Computed properties of VNb2CN2 (P-6m2)

This crystal was built from TaNb2CN2 (P-6m2; itself made from NbN by substitution) by replacing Ta by V.

Structure relaxed by PBEsol in the program VASP. Relaxed separately: the machine-learned potential MACE-MPA-0.

Computing times, on virtual CPUs of a shared server
Method | k-points | One run
PBEsol (VASP) | 14×14×4 | 63 s on 1 CPU
SCAN (VASP) | 14×14×4 | 4.3 min on 1 CPU
MACE-MPA-0 | n/a | under 1 s on 1 CPU
One run is the wall time to compute the 6-atom cell from scratch, at fixed geometry with those k-points, plus any analysis of its bands, orbitals and charges, which differs between methods.

The formation energy's elemental references include diamond-cubic C. The plasma energy is the unscreened one, from the bands' slopes on the Fermi surface, which was sampled on a fine grid of its own, and not on the k-mesh. It is not the plasmon's energy, which is shifted by transitions between bands. Among metals that have been measured, Drude fits to optical data mostly come within 10% of such values for simple and noble metals. They are up to about 40% lower for transition metals and their compounds, and lower still for strongly correlated ones. The mean over directions is a root mean square, and can be far from the value in any one direction: here the values in the basal plane and along c differ by a factor of up to 2.6. The product ρλ of resistivity and mean free path follows from the Fermi surface alone, which was sampled on a fine grid of its own, and not on the k-mesh. It assumes one mean free path λ for all electrons, and gives neither ρ nor λ by itself. The smaller it is, the less resistivity a thin film's or wire's surfaces add. As a guide to real films it is rough: among metals that have been measured, fits to resistivity against thickness match it for some, and are larger for most, at times tenfold. The mean over directions is a harmonic one, and can be far from the value in any one direction: here the values in the basal plane and along c differ by a factor of up to 5.3.

data_VNb2CN2
_symmetry_space_group_name_H-M 'P-6m2'
_symmetry_Int_Tables_number 187
_cell_length_a 2.902
_cell_length_b 2.902
_cell_length_c 8.328
_cell_angle_alpha 90
_cell_angle_beta 90
_cell_angle_gamma 120
loop_
_atom_site_label
_atom_site_fract_x
_atom_site_fract_y
_atom_site_fract_z
C1 0.6667 0.3333 0
N1 0.6667 0.3333 0.348
Nb1 0 0 0.1714
V1 0 0 0.5

Property | PBEsol | MACE-MPA-0
Formation energy (eV/atom) | −0.948 | −0.652
Volume per atom (Å³) | 10.12 | 10.45
Drude plasma energy (mean over directions), in eV | 3.73 | n/a
Resistivity times mean free path, ρλ (mean over directions), in 10⁻¹⁶ Ω m² | 14.5 | n/a

It has no band gap in PBEsol, and the states at the Fermi level are mainly Nb d and V d.

At 0 K, MACE-MPA-0 finds no imaginary vibration in a supercell of 24 atoms.